Relaxed structures: HgZnSe2

In HgZnSe2, one Se atom in 16 (next to 3 Hg and 1 Zn) was replaced by Sb or Bi. All runs used one cell of 32 atoms, in which the atoms and the lattice relaxed.

Sb substituting for Se (next to 3 Hg and 1 Zn) in HgZnSe2 (P3m1), 1 in 16, spin-polarized, relaxed in r2SCAN (VASP):
{"group": "P3m1", "cell": {"a": 8.308, "c": 14.056}, "sites": [["Hg", "1a", 0, 0, 0.5099], ["Hg", "1c", "2/3", "1/3", 0.2], ["Hg", "3d", 0.1579, 0.3158, 0.2621], ["Hg", "3d", 0.515, 0.0301, 0.5183], ["Sb", "1a", 0, 0, 0.1597], ["Se", "1a", 0, 0, 0.7045], ["Se", "1b", "1/3", "2/3", 0.9309], ["Se", "1c", "2/3", "1/3", 0.4162], ["Se", "3d", 0.02, 0.51, 0.1666], ["Se", "3d", 0.1726, 0.3452, 0.4458], ["Se", "3d", 0.3383, 0.1691, 0.9345], ["Se", "3d", 0.5011, 0.0021, 0.7051], ["Zn", "1a", 0, 0, 0.9751], ["Zn", "1b", "1/3", "2/3", 0.7547], ["Zn", "3d", 0.0056, 0.5028, 0.9913], ["Zn", "3d", 0.3325, 0.1663, 0.7593]]}

Sb substituting for Se (next to 3 Hg and 1 Zn) in HgZnSe2 (P3m1), 1 in 16, spin-polarized, relaxed in PBEsol (VASP):
{"group": "P3m1", "cell": {"a": 8.271, "c": 13.924}, "sites": [["Hg", "1a", 0, 0, 0.5116], ["Hg", "1c", "2/3", "1/3", 0.2119], ["Hg", "3d", 0.1598, 0.3196, 0.2594], ["Hg", "3d", 0.5121, 0.0241, 0.5167], ["Sb", "1a", 0, 0, 0.1594], ["Se", "1a", 0, 0, 0.7048], ["Se", "1b", "1/3", "2/3", 0.9321], ["Se", "1c", "2/3", "1/3", 0.4181], ["Se", "3d", 0.0174, 0.5087, 0.1678], ["Se", "3d", 0.1714, 0.3428, 0.4445], ["Se", "3d", 0.3385, 0.1693, 0.9347], ["Se", "3d", 0.5009, 0.0018, 0.7045], ["Zn", "1a", 0, 0, 0.9747], ["Zn", "1b", "1/3", "2/3", 0.7548], ["Zn", "3d", 0.0045, 0.5022, 0.9913], ["Zn", "3d", 0.3336, 0.1668, 0.7586]]}

Bi substituting for Se (next to 3 Hg and 1 Zn) in HgZnSe2 (P3m1), 1 in 16, spin-polarized, relaxed in r2SCAN (VASP):
{"group": "P3m1", "cell": {"a": 8.307, "c": 14.142}, "sites": [["Bi", "1a", 0, 0, 0.1553], ["Hg", "1a", 0, 0, 0.509], ["Hg", "1c", "2/3", "1/3", 0.196], ["Hg", "3d", 0.159, 0.318, 0.2661], ["Hg", "3d", 0.5165, 0.033, 0.5197], ["Se", "1a", 0, 0, 0.7047], ["Se", "1b", "1/3", "2/3", 0.9302], ["Se", "1c", "2/3", "1/3", 0.4162], ["Se", "3d", 0.0209, 0.5105, 0.1659], ["Se", "3d", 0.1733, 0.3467, 0.4486], ["Se", "3d", 0.34, 0.17, 0.9334], ["Se", "3d", 0.5011, 0.0021, 0.7054], ["Zn", "1a", 0, 0, 0.9647], ["Zn", "1b", "1/3", "2/3", 0.7547], ["Zn", "3d", 0.0069, 0.5034, 0.9918], ["Zn", "3d", 0.3329, 0.1664, 0.759]]}

Bi substituting for Se (next to 3 Hg and 1 Zn) in HgZnSe2 (P3m1), 1 in 16, spin-polarized, relaxed in PBEsol (VASP):
{"group": "P3m1", "cell": {"a": 8.267, "c": 13.996}, "sites": [["Bi", "1a", 0, 0, 0.1537], ["Hg", "1a", 0, 0, 0.512], ["Hg", "1c", "2/3", "1/3", 0.2058], ["Hg", "3d", 0.1598, 0.3196, 0.2639], ["Hg", "3d", 0.5143, 0.0285, 0.5176], ["Se", "1a", 0, 0, 0.7057], ["Se", "1b", "1/3", "2/3", 0.9311], ["Se", "1c", "2/3", "1/3", 0.4165], ["Se", "3d", 0.0196, 0.5098, 0.1679], ["Se", "3d", 0.172, 0.344, 0.4476], ["Se", "3d", 0.341, 0.1705, 0.9338], ["Se", "3d", 0.501, 0.0019, 0.7044], ["Zn", "1a", 0, 0, 0.9628], ["Zn", "1b", "1/3", "2/3", 0.7543], ["Zn", "3d", 0.0066, 0.5033, 0.9925], ["Zn", "3d", 0.3346, 0.1673, 0.7583]]}
